CsGdSeS (P2/c)

CsGdSeS was built from CsGdS2 (R-3m) by making a 2 + 2 superlattice of S and Se (11-20) planes.

How was it computed?
The geometry is from PBEsol (our DFT code, 420 eV cutoff) under symmetry constraints. Single-point runs followed with the hybrid HSE06 (our DFT code). Values from the machine-learned potential MACE-MPA-0+D3(BJ) follow a separate relaxation.

Computing times, on virtual CPUs of a shared AMD EPYC server
Method | k-points | One run
PBEsol (our DFT code) | 4×3×3 | 1.9 min on 2 CPUs
r2SCAN (VASP) | 4×3×3 | not given
HSE06 (our DFT code) | 2×2×2 | 87 s on 4 CPUs
HSE12s (our DFT code) | 2×2×2 | 89 s on 4 CPUs
MACE-MPA-0+D3(BJ) | n/a | under 1 s on 1 CPU
One run is the wall time to compute the 16-atom cell from scratch, at fixed geometry with those k-points, plus any analysis of its bands, orbitals and charges, which differs between methods.

The formation energy's elemental references include the S8 molecule. PBEsol: Without U the 4f levels lie too near the Fermi level. HSE06: An open 4f shell can settle in one of several states, which need not be the lowest. Bulk CsGdSeS (2 + 2 superlattice) was computed with parallel spins. At its relaxed geometry under PBEsol, the lower of two antiparallel starts ends within 15 meV per magnetic atom, so the true order is left open.

What does the calculation predict?
Property | PBEsol | HSE06 | MACE-MPA-0+D3(BJ)
Band gap (eV) | 1.53 | 2.49 | n/a
Formation energy (eV/atom) | −1.824 | n/a | −1.891
Spin moment per atom (μB) | 1.75 | 1.75 | n/a
Volume per atom (Å³) | 30.24 | n/a | 30.80

In PBEsol the valence edge is mainly Se p and S p; the conduction edge is mainly Gd f.

What is known of its stability?
At 0 K, PBEsol finds no imaginary vibration at the zone centre.

Where are the atoms?
data_CsGdSeS
_symmetry_space_group_name_H-M 'P2/c'
_symmetry_Int_Tables_number 13
_cell_length_a 8.436
_cell_length_b 8.328
_cell_length_c 7.196
_cell_angle_alpha 90
_cell_angle_beta 106.82
_cell_angle_gamma 90
loop_
_atom_site_label
_atom_site_fract_x
_atom_site_fract_y
_atom_site_fract_z
Se1 0.3071 0.3745 0.0194
S1 0.321 0.124 0.5218
Cs1 0 0.3647 0.25
Cs2 0 0.1151 0.75
Gd1 0.5 0.633 0.25
Gd2 0.5 0.1177 0.25